Orthorhombic PtAgHg3Cu3 from first principles

PtAgHg3Cu3 was built from NiAu4Cu3 (Pmmm) by replacing Ni by Pt, then replacing Au by Hg, then replacing 25% of the Hg by Ag in an ordered pattern.

r2SCAN: meta-GGA DFT (our DFT code), gave the structure
PBEsol: plane-wave DFT (our DFT code), relaxed for itself
SevenNet-0: machine-learned potential, relaxed for itself

Computing times, on virtual CPUs of a shared AMD EPYC server
Method | k-points | One run
r2SCAN (our DFT code) | 11×9×5 | 1.9 min on 1 CPU
r2SCAN (VASP) | 11×9×5 | not given
PBEsol (our DFT code) | 11×9×5 | 62 s on 1 CPU
r2SCAN-L (VASP) | 11×9×5 | not given
r2SCAN+SOC (our DFT code) | 11×9×5 | 1.9 min on 6 CPUs
HSE06 (our DFT code) | 9×7×4 | 58 s on 6 CPUs
SevenNet-0 | n/a | under 1 s on 1 CPU
One run is the wall time to compute the 8-atom cell from scratch, at fixed geometry with those k-points, plus any analysis of its bands, orbitals and charges, which differs between methods.

A machine-learned potential finds that this structure, once disturbed, distorts and gains at least 10 meV per atom. The density of states is a broadened average over interpolated bands, and can be 20% or more from the value at the Fermi level itself.

The crystal is orthorhombic (Pmmm). Its primitive cell in POSCAR format:
PtAgHg3Cu3
1.0
3.7645 0 0
0 4.1702 0
0 0 8.2857
Pt Cu Ag Hg
1 3 1 3
Direct
0 0 0
0 0 0.5
0 0.5 0.2385
0 0.5 0.7615
0.5 0.5 0
0.5 0.5 0.5
0.5 0 0.2501
0.5 0 0.7499

At 0 K, PBEsol finds no imaginary vibration at the zone centre, though SevenNet-0 finds it unstable, with imaginary vibration in a supercell of 32 atoms (down to 32i cm⁻¹). In r2SCAN it is unstable against its elements.

Method | Formation energy (eV/atom) | Volume per atom (Å³) | Bulk modulus (GPa) | Density of states within 0.4 eV of E_F (states/eV per atom)
r2SCAN | 0.112 | 16.26 | n/a | 0.30
PBEsol | 0.071 | 15.81 | 131 | 0.32
SevenNet-0 | 0.123 | 16.99 | 106 | n/a

It has no band gap in r2SCAN. It has none in HSE06 either.